Relaxed structures: NiCu

Films of NiCu with (11-20) faces were cut to different thicknesses. Each has the bulk's composition, and bare surfaces. The in-plane lattice was held at the bulk's, and all atoms relaxed.

The (11-20) surface of NiCu (P-6m2), 3.7 Å film, spin-polarized, relaxed in PBEsol (VASP):
6
Lattice="4.0949 0 0 0 4.2737 0 0 0 15.4675" pbc="T T F"
Cu 2.047 2.159 6.524
Ni 0 3.53 6.61
Cu 2.047 0.042 7.734
Ni 0 1.401 7.734
Cu 2.047 2.159 8.943
Ni 0 3.53 8.858
